Relaxed structures: MoReS3Se

Sheets with different numbers of (001) layers were taken from layered MoReS3Se, stacked as in the bulk. Indices refer to the conventional cell of the ordered crystal (Pmn21). Each sheet stands free in vacuum, and its atoms and in-plane lattice relaxed.

A sheet of MoReS3Se (Pmn21), 1 layer, relaxed in PBE+D3(BJ) (VASP):
6
Lattice="3.1278 0 0 0 5.4929 0 0 0 16.4174" pbc="T T F"
S 0 5.03 6.473
S 1.564 2.271 6.601
Mo 1.564 0.338 8.105
Re 0 3.313 8.106
S 1.564 2.269 9.609
Se 0 5.03 9.944

A sheet of MoReS3Se (Pmn21), 2 layers, relaxed in PBE+D3(BJ) (VASP):
12
Lattice="3.1433 0 0 0 5.4711 0 0 0 22.5763" pbc="T T F"
S 0 5.001 6.494
S 1.572 2.263 6.588
Mo 1.572 0.357 8.101
Re 0 3.262 8.098
S 1.572 2.265 9.626
Se 0 5.001 9.918
S 1.572 0.471 12.644
S 0 3.206 12.753
Re 1.572 2.187 14.273
Mo 0 5.133 14.266
S 0 3.214 15.77
Se 1.572 0.467 16.097
